HfZrSe2Te2 (P2/m)

The starting structure is that of HfSe2 (P-3m1), with half of the Hf replaced by Zr and half of the Se replaced by Te in one ordered arrangement.

Method
PBE+D3(BJ): plane-wave DFT, gave the structure

Computing times, on virtual CPUs of a shared Intel Xeon (Granite Rapids) server
Method | k-points | One run
PBE+D3(BJ) | 6×10×6 | 2 min on 2 CPUs
r2SCAN+D3(BJ)-ATM+SOC | 6×10×6 | 6.5 min on 4 CPUs
One run is the wall time to compute the 6-atom cell from scratch, at fixed geometry with those k-points, plus any analysis of its bands, orbitals and charges, which differs between methods.

The density of states is a broadened average over interpolated bands, and can be 20% or more from the value at the Fermi level itself.

Properties
Formation energy (eV/atom): PBE+D3(BJ) gives −1.078
Volume per atom (Å³): PBE+D3(BJ) gives 26.62
Bulk modulus (GPa): PBE+D3(BJ) gives 31
Density of states at E_F (states/eV per atom): PBE+D3(BJ) gives 0.21
Shear modulus (GPa): PBE+D3(BJ) gives 24
Highest phonon at Γ (cm⁻¹): PBE+D3(BJ) gives 230

It has no band gap in PBE+D3(BJ), and the states at the Fermi level are mainly Zr d, Te p and Hf d.

Stability
At 0 K, PBE+D3(BJ) finds no imaginary vibration at the zone centre.

Structure
The crystal is monoclinic (P2/m). Its primitive cell in POSCAR format:
HfZrSe2Te2
1.0
6.4078 0 0.1336
0 3.7913 0
0.1378 0 6.5785
Se Zr Te Hf
2 1 2 1
Direct
0.2423 0.5 0.8206
0.7577 0.5 0.1794
0 0 0
0.7094 0 0.6772
0.2906 0 0.3228
0 0.5 0.5